Relaxed structures: Ca

In pure Ca, every Ca atom was replaced by In or La. Each began in the structure of Ca, and the atoms and the lattice relaxed within its symmetry.

Ca (Im-3m), unstable to distortion according to a learned potential, relaxed in WC (Quantum ESPRESSO):
{"group": "Im-3m", "cell": {"a": 4.324}, "sites": [["Ca", "2a", 0, 0, 0]]}

Ca (Im-3m), unstable to distortion according to a learned potential, relaxed in SCAN (VASP):
{"group": "Im-3m", "cell": {"a": 4.421}, "sites": [["Ca", "2a", 0, 0, 0]]}

La (Im-3m), unstable to distortion according to a learned potential, relaxed in r2SCAN (VASP):
{"group": "Im-3m", "cell": {"a": 4.245}, "sites": [["La", "2a", 0, 0, 0]]}

La (Im-3m), unstable to distortion according to a learned potential, relaxed in WC (Quantum ESPRESSO):
{"group": "Im-3m", "cell": {"a": 4.111}, "sites": [["La", "2a", 0, 0, 0]]}

La (Im-3m), unstable to distortion according to a learned potential, relaxed in SCAN (VASP):
{"group": "Im-3m", "cell": {"a": 4.23}, "sites": [["La", "2a", 0, 0, 0]]}
